LiCoSi2O6 (Cc)

The starting structure is Materials Project mp-755994.

Method
VASP relaxed the atoms and the lattice in PBE+U, with PBE PAW potentials (Li_sv, O, Si, Co), a 520 eV cutoff, Gaussian smearing of 0.05 eV, U = 3.32 eV on Co d and 5×5×2 k-points along the computed cell's own vectors. r2SCAN was run once at that geometry, with no U, from the same starting spins. The spins are collinear and spin–orbit coupling is left out, so no moment has an orbital part. An atom's moment is the part within a sphere round it, so the atoms' moments needn't add up to the cell's. In a test, such moments on V to Ni lay typically 0.2 to 0.4 μB from measured ordered moments. In a test, a search of spin orders like the one below ended with antiparallel spins for three in four known antiferromagnets, and with parallel ones for seven in eight ferromagnets.

Computing times, on virtual CPUs of a shared server
Method | k-points | Work | Runs | Total CPU time
PBE+U (VASP) | 5×5×2 | 1 cell of 20 atoms, relaxed | 12 | 3.1 h
r2SCAN (VASP) | 5×5×2 | 1 cell of 20 atoms, fixed geometry | 1 | 29 min
A total includes any relaxation, mostly from another method's geometry, and further runs for band edges, spin states, other properties or references, whose cells and meshes can differ.

The PBE+U formation energy is against the pure elements, each relaxed by the same method but with no U on Co. It includes the fitted corrections of Wang et al. (2021) that the Materials Project uses: −0.687 eV for each O and −1.638 eV for each Co. In a test on known compounds, such values lay typically 0.05 eV per atom from measured enthalpies, and over 0.18 in one case of ten. It doesn't show whether the crystal is stable against other compounds.

Structure
The crystal is monoclinic, Cc (No. 9), with a = 7.368 Å, b = 7.308 Å, c = 10.399 Å, β = 109.5°. These and the sites are of the conventional cell, and the computed one has 20 atoms.

Element | Site | Position | Spin moment in PBE+U (μB) | Spin moment in r2SCAN (μB)
Li | 4a | 0.0045, 0.1015, 0.3319 | 0.00 | 0.00
O | 4a | 0.4573, 0.3424, 0.3661 | 0.17 | 0.19
O | 4a | 0.2073, 0.1584, 0.5117 | 0.14 | 0.16
O | 4a | 0.0625, 0.0718, 0.1612 | 0.15 | 0.16
O | 4a | 0.1948, 0.5633, 0.4715 | 0.20 | 0.22
O | 4a | 0.2454, 0.2399, 0.7705 | 0.01 | 0.01
O | 4a | 0.4438, 0.0355, 0.2177 | 0.02 | 0.02
Si | 4a | 0.0814, 0.6744, 0.3330 | 0.01 | 0.01
Si | 4a | 0.2357, 0.0680, 0.6616 | 0.01 | 0.00
Co | 4a | 0.3537, 0.6333, 0.0060 | 3.07 | 3.03

Results
Property | Method and value
Net spin moment of the 20-atom cell | PBE+U gives 8.00 μB, r2SCAN gives 8.00 μB
Formation energy | PBE+U gives −2.618 eV/atom
Volume | PBE+U gives 13.20 Å³ per atom

In PBE+U the state given has parallel spins, and a gap at the computed k-points. Its spins started with sizes of 0.6 μB on Co. The crystal was first relaxed from a start with parallel spins, and one other pattern of signs was then tried at that geometry. The first state is the one given. The other had antiparallel spins that cancel, and lay within 1 meV per atom of Co of it, above or below. So small a difference leaves the true order open. The relaxation kept the symmetry of the atoms and their starting spins. Any distortions of under 0.02 Å were then averaged out.